Crystal record: Au4In (I4/m)

The starting structure is a calculated one from the Alexandria database (agm002217187).

Our DFT code relaxed the cell in r2SCAN, with our DFT code's soft PAW datasets, plane waves to 500 eV, Gaussian smearing of 0.1 eV. A copy was also relaxed with PBEsol (our DFT code) and the machine-learned potential PET-OMat-S.

Computing times, on virtual CPUs of a shared AMD EPYC server
Method | k-points | One run
r2SCAN (our DFT code) | 10×10×10 | 72 s on 1 CPU
r2SCAN (VASP) | 10×10×10 | not given
PBEsol (our DFT code) | 10×10×10 | 49 s on 1 CPU
TM (VASP) | 10×10×10 | not given
r2SCAN+D3(BJ) (our DFT code) | 10×10×10 | 46 s on 1 CPU
HSE06 (our DFT code) | 10×10×10 | 59 s on 12 CPUs
PET-OMat-S | n/a | under 1 s on 1 CPU
One run is the wall time to compute the 5-atom cell from scratch, at fixed geometry with those k-points, plus any analysis of its bands, orbitals and charges, which differs between methods.

The density of states is a broadened average over interpolated bands, and can be 20% or more from the value at the Fermi level itself.

The crystal is tetragonal (I4/m). Its primitive cell in POSCAR format:
Au4In
1.0
4.1511 0.0291 0.0272
2.0428 4.6954 -0.0036
2.0448 0.0316 4.6944
In Au
1 4
Direct
0 0 0
0.198 0.1979 0.4062
0.802 0.8021 0.5938
0.3959 0.4062 0.8021
0.6041 0.5938 0.1979

At 0 K, PBEsol finds no imaginary vibration at the zone centre.

Property | r2SCAN | PBEsol | PET-OMat-S
Formation energy (eV/atom) | −0.113 | −0.111 | −0.114
Volume per atom (Å³) | 18.19 | 17.71 | 18.72
Bulk modulus (GPa) | n/a | 148 | 110
Density of states at E_F (states/eV per atom) | 0.28 | 0.30 | n/a
Highest phonon at Γ (cm⁻¹) | n/a | 133 | 120

It has no band gap in r2SCAN. It has none in HSE06 either.

A sample of this composition has been made, with a cell that fits P63/mmc (Hume-Rothery et al., 1964).